Relaxed structures: Sc2ZnGeO6

One point defect at a time was put into Sc2ZnGeO6: Zn-on-Sc antisite (site 1 of 2); Sc vacancy (site 2 of 2). The perfect cell has 40 atoms. Its lattice was held, and the atoms relaxed.

A neutral Zn-on-Sc antisite (site 1 of 2) in Sc2ZnGeO6 (R3), 40-atom cell, spin-polarized, relaxed in PBE:
{"group": "R3", "cell": {"a": 10.491, "c": 14.548}, "sites": [["Ge", "3a", 0, 0, 0.9755], ["Ge", "9b", 0.1651, 0.3338, 0.3118], ["O", "9b", 0.0085, 0.3365, 0.3714], ["O", "9b", 0.0111, 0.8366, 0.37], ["O", "9b", 0.025, 0.1873, 0.2178], ["O", "9b", 0.0257, 0.6866, 0.217], ["O", "9b", 0.1457, 0.0055, 0.8846], ["O", "9b", 0.1591, 0.1569, 0.037], ["O", "9b", 0.1602, 0.4734, 0.2189], ["O", "9b", 0.1628, 0.6728, 0.37], ["Sc", "3a", 0, 0, 0.2897], ["Sc", "9b", 0.1652, 0.8318, 0.624], ["Sc", "9b", 0.166, 0.8313, 0.1082], ["Zn", "3a", 0, 0, 0.5518], ["Zn", "3a", 0, 0, 0.7733], ["Zn", "9b", 0.0015, 0.501, 0.5339]]}

A neutral Sc vacancy (site 2 of 2) in Sc2ZnGeO6 (R3), 40-atom cell, spin-polarized, relaxed in PBE:
39
Lattice="-5.2454 -3.0284 4.8493 0 -6.0568 -4.8493 5.2454 -3.0284 4.8493" pbc="T T T"
Ge -0.023 -6.024 -4.462
Sc 0.002 -6.084 -1.519
O -0.734 -7.743 -0.457
O 1.807 -5.982 -0.533
O -0.965 -4.544 -0.533
Ge -2.659 -4.54 0.243
Ge 2.663 -4.502 0.243
Sc -2.576 -7.576 0.597
Sc -0.012 -3.052 0.604
Sc 2.519 -7.517 0.722
O -1.495 -9.104 1.561
O -2.102 -5.827 1.65
O 3.357 -5.828 1.643
O -1.895 -3.229 1.58
O 3.721 -9.003 1.705
O -4.416 -7.838 1.688
O 1.273 -4.322 1.675
O 0.662 -1.338 1.699
O 0.808 -7.447 2.043
Sc -0.019 -9.19 3.224
Sc -2.74 -4.484 3.246
Sc 2.745 -4.507 3.258
Zn 0.042 -6.177 3.353
O -0.818 -4.544 3.991
O 1.827 -9.051 4.222
O -1.016 -7.64 4.177
O 1.851 -6.133 4.18
O -3.49 -6.122 4.254
O 4.478 -4.446 4.319
O -3.621 -2.965 4.306
O -0.895 -10.664 4.382
O 1.679 -3.017 4.36
Ge -0.038 -3.303 5.027
Zn -0.021 -9.138 6.487
O 1.196 -7.687 6.463
O -1.986 -6.273 6.51
Zn 2.568 -4.518 6.496
O 0.7 -4.203 6.47
Zn -2.679 -4.515 6.676
